Tetragonal Sc2Pd3Ag from first principles

This crystal was modelled from Hf2Pd3Ag (P4mm) by replacing Hf by Sc.

How was it computed?
VASP relaxed the cell in r2SCAN, with PBE PAW potentials (Sc_sv, Pd, Ag), a 450 eV cutoff, Gaussian smearing of 0.1 eV. That geometry also served for the hybrid HSE06 (VASP). A copy was also relaxed with PBEsol (VASP) and the machine-learned potential SevenNet-0.

Computing times, on virtual CPUs of a shared Intel Xeon server
Method | k-points | One run
r2SCAN (VASP) | 11×11×4 | 5.1 min on 1 CPU
PBEsol (VASP) | 11×11×4 | 2.6 min on 1 CPU
LAK (VASP) | 11×11×4 | 5.8 min on 1 CPU
rMS-RPBEl (VASP) | 11×11×4 | 3.4 min on 1 CPU
HSE06 (VASP) | 10×10×4 | 24 min on 16 CPUs
SevenNet-0 | n/a | under 1 s on 1 CPU
One run is the wall time to compute the 6-atom cell from scratch, at fixed geometry with those k-points, plus any analysis of its bands, orbitals and charges, which differs between methods. HSE06 (VASP) takes its exact exchange from every second k-point along each axis.

r2SCAN: This metal's shear constants change too much with the k-mesh or smearing to give. HSE06 tends to make a metal's bands too wide and its moments too large, so a GGA is often nearer to measurement. The density of states is a broadened average over interpolated bands, and can be 20% or more from the value at the Fermi level itself.

Where are the atoms?
The crystal is tetragonal (P4mm). Its primitive cell in POSCAR format:
Sc2Pd3Ag
1.0
3.4163 0 0
0 3.4163 0
0 0 8.8956
Pd Ag Sc
3 1 2
Direct
0 0 0.3247
0 0 0.6486
0.5 0.5 0.1449
0.5 0.5 0.8165
0 0 0.0016
0.5 0.5 0.4806

What does the calculation predict?
Formation energy (eV/atom): r2SCAN gives −0.714, PBEsol gives −0.684, SevenNet-0 gives −0.771
Volume per atom (Å³): r2SCAN gives 17.30, PBEsol gives 16.78, SevenNet-0 gives 17.49
Bulk modulus (GPa): r2SCAN gives 121, SevenNet-0 gives 119
Density of states at E_F (states/eV per atom): r2SCAN gives 0.56, HSE06 gives 0.35, PBEsol gives 0.61
Highest phonon at Γ (cm⁻¹): PBEsol gives 222, SevenNet-0 gives 208

It has no band gap in r2SCAN. It has none in HSE06 either.

What is known of its stability?
At 0 K, SevenNet-0 finds it unstable, with imaginary vibration in a supercell of 24 atoms (down to 26i cm⁻¹).